Au2AgZn4 (R-3m)

Au2AgZn4 was built from Au2CuZn4 (R-3m) by replacing Cu by Ag.

The DFT code relaxed the cell in r2SCAN, with the DFT code's soft PAW datasets, plane waves to 500 eV, Gaussian smearing of 0.1 eV. A copy was also relaxed with PBEsol and the machine-learned potential PET-MAD-S 1.6.

Computing times, on virtual CPUs of a shared Intel Xeon server
Method | k-points | One run
r2SCAN | 10×10×10 | 3.2 min on 1 CPU
PBEsol | 10×10×10 | 2 min on 1 CPU
r2SCAN+SOC | 10×10×10 | 4.6 min on 2 CPUs
HSE06 | 8×8×8 | 84 s on 8 CPUs
PET-MAD-S 1.6 | n/a | under 1 s on 1 CPU
One run is the wall time to compute the 7-atom cell from scratch, at fixed geometry with those k-points, plus any analysis of its bands, orbitals and charges, which differs between methods.

The resistivity is only the part that phonons cause in a perfect, ordered crystal, by the Boltzmann equation with harmonic phonons and no thermal expansion. In tests, half of 74 compounds measured 1.1 to 2 times r2SCAN's value, or 1.2 to 2.1 times PBEsol's, in part from their defects. A quarter measured more, carbides often several times as much, and a few about a third less than was computed. Spin-orbit coupling is left out, and can matter with Au: in tests with Ta, W, Re, Ir and Pt, leaving it out put the resistivity 4 to 36% low. The mean over directions is the inverse of the mean conductivity, and is near a polycrystal's value. The density of states is a broadened average over interpolated bands, and can be 20% or more from the value at the Fermi level itself.

The crystal is trigonal, R-3m (No. 166, hexagonal axes), with a = 4.383 Å, c = 20.910 Å. Its sites are Ag 3a (0, 0, 0); Zn 6c (0, 0, 0.1293), 6c (0, 0, 0.3863); Au 6c (0, 0, 0.2516).

At 0 K, r2SCAN finds no imaginary vibration in a supercell of 448 atoms.

Property | r2SCAN | PBEsol | PET-MAD-S 1.6
Formation energy (eV/atom) | −0.171 | −0.159 | −0.170
Volume per atom (Å³) | 16.57 | 16.25 | 16.74
Resistivity from phonons at 300 K (mean over directions), in μΩ cm | 9.61 | 8.77 | n/a
Bulk modulus (GPa) | n/a | 112 | 88
Density of states at E_F (states/eV per atom) | 0.26 | 0.26 | n/a
Shear modulus (GPa) | n/a | 23 | 19
Debye temperature from elasticity (K) | n/a | 193 | 176

It has no band gap in r2SCAN. It has none in HSE06 either.